Tetragonal Rh2ZnMg from first principles

This crystal was built from Rh2ZnAl (P4/mmm) by replacing Al by Mg.

Method
The geometry is from r2SCAN (our DFT code, 500 eV cutoff) under symmetry constraints. Values from the hybrid HSE06 (our DFT code) follow a separate relaxation.

Computing times, on virtual CPUs of a shared AMD EPYC server
Method | k-points | One run
r2SCAN (our DFT code) | 12×12×6 | 30 s on 1 CPU
SCAN (VASP) | 12×12×6 | not given
MS-PBEl (VASP) | 12×12×6 | not given
HSE06 (our DFT code) | 10×10×5 | 42 s on 2 CPUs
PBEsol+DMFT (w2dynamics) | 20×20×10 | not given
One run is the wall time to compute the 4-atom cell from scratch, at fixed geometry with those k-points, plus any analysis of its bands, orbitals and charges, which differs between methods. DMFT's k-points and times are for primitive cells, which can have fewer atoms, and one run covers its bands and all the iterations of its loop.

The plasma energy is the unscreened one, from the bands' slopes on the Fermi surface, which was sampled on a fine grid of its own, and not on the k-mesh. It is not the plasmon's energy, which is shifted by transitions between bands. Among metals that have been measured, Drude fits to optical data mostly come within 10% of such values for simple and noble metals. They are up to about 40% lower for transition metals and their compounds, and lower still for strongly correlated ones. The mean over directions is a root mean square. The resistivity is only the part that phonons cause in a perfect, ordered crystal, by the Boltzmann equation with harmonic phonons and no thermal expansion. In tests, half of 74 compounds measured 1.1 to 2 times r2SCAN's value, or 1.2 to 2.1 times PBEsol's, in part from their defects. A quarter measured more, carbides often several times as much, and a few about a third less than was computed. The mean over directions is the inverse of the mean conductivity, and is near a polycrystal's value. HSE06 tends to make a metal's bands too wide and its moments too large, so a GGA is often nearer to measurement.

Structure
The crystal is tetragonal (P4/mmm). Its primitive cell in POSCAR format:
Rh2ZnMg
1.0
3.0451 0 0
0 3.0451 0
0 0 6.0527
Mg Zn Rh
1 1 2
Direct
0.5 0.5 0.5
0.5 0.5 0
0 0 0.2372
0 0 0.7628

Properties
Property | r2SCAN | HSE06
Formation energy (eV/atom) | −0.451 | −0.579
Volume per atom (Å³) | 14.03 | 14.04
Resistivity from phonons at 300 K (mean over directions), in μΩ cm | 5.9 | n/a
Drude plasma energy (mean over directions), in eV | 6.73 | n/a

It has no band gap in r2SCAN, and the states at the Fermi level are mainly Rh d. It has none in HSE06 either. Dynamical mean-field theory (PBEsol+DMFT in w2dynamics; U = 4.5 eV and J = 0.67 eV on Rh d) describes the paramagnet at 600 K. Such results depend on U and J. The paramagnet is a Fermi liquid. It has a mass enhancement of 1.2 and no large unscreened d moment.

Stability
At 0 K, r2SCAN finds no imaginary vibration in a supercell of 128 atoms.